Relaxed structures from a DFT study of C on Si's site in SiO2 (P3221)

They can include metastable forms and reference structures, such as a clean host or a free molecule. Learned potentials proposed many of the starting structures, and made any amorphous part.

A periodic cell (CO48Si23, charge -1, atomic moments summing to 0.7 μB), relaxed in r2SCAN:
72
Lattice="-4.9196 -8.521 0 -9.8392 0 0 0 0 -10.8317" pbc="T T T"
Si -8.484 -6.276 -10.823
Si -13.322 -6.205 -10.817
Si -10.921 -1.915 -10.762
Si -6.121 -2.018 -10.728
O -6.981 -6.064 -10.274
O -11.852 -5.87 -10.268
O -4.612 -1.794 -10.214
O -9.523 -1.581 -10.019
O -2.137 -2.442 -9.665
O -9.424 -6.753 -9.636
O -4.517 -6.632 -9.642
O -7.091 -2.401 -9.495
Si -10.987 -6.691 -9.088
Si -6.005 -6.488 -9.064
Si -3.604 -2.228 -9.038
O -11.598 -8.075 -8.815
Si -8.536 -2.119 -8.841
O -6.524 -7.861 -8.382
O -4.08 -3.613 -8.371
O -9.108 -3.556 -8.349
O -10.866 -5.543 -7.881
O -6.043 -5.327 -7.934
O -3.55 -1.076 -7.911
O -8.597 -1.135 -7.548
Si -7.503 -8.491 -7.258
Si -10.028 -4.332 -7.261
Si -5.008 -4.3 -7.247
O -13.326 -7.61 -6.575
O -8.405 -7.357 -6.563
O -11.028 -3.242 -6.586
O -5.861 -3.168 -6.486
C -8.064 -0.424 -6.544
O -4.065 -5.095 -6.212
O -6.746 -0.654 -6.245
O -9.039 -4.859 -6.075
O -1.688 -0.68 -6.113
Si -13.39 -6.424 -5.465
Si -1.304 -2.102 -5.456
Si -6.161 -1.962 -5.467
Si -8.493 -6.223 -5.421
O -11.963 -6.088 -4.79
O -7.024 -5.993 -4.784
O -9.769 -1.887 -4.663
O -4.805 -1.532 -4.701
O -2.427 -2.567 -4.389
O -7.214 -2.494 -4.372
O -4.576 -6.794 -4.257
O -9.477 -6.703 -4.228
Si -10.945 -6.479 -3.599
Si -6.037 -6.539 -3.622
Si -8.61 -2.246 -3.617
Si -3.787 -2.186 -3.62
O -6.584 -7.932 -3.013
O -4.395 -3.526 -2.975
O -11.438 -7.849 -2.914
O -8.963 -3.626 -2.876
O -8.488 -1.034 -2.559
O -10.913 -5.302 -2.483
O -6.001 -5.466 -2.417
O -3.521 -1.14 -2.425
Si -12.426 -8.508 -1.814
Si -7.5 -8.509 -1.811
Si -5.14 -4.276 -1.743
Si -9.941 -4.235 -1.748
O -8.441 -7.361 -1.198
O -13.329 -7.382 -1.109
O -10.791 -3.037 -1.087
O -6.115 -3.267 -0.949
O -4.048 -4.87 -0.723
O -6.594 -0.746 -0.743
O -9.013 -4.892 -0.62
O -1.631 -0.571 -0.64
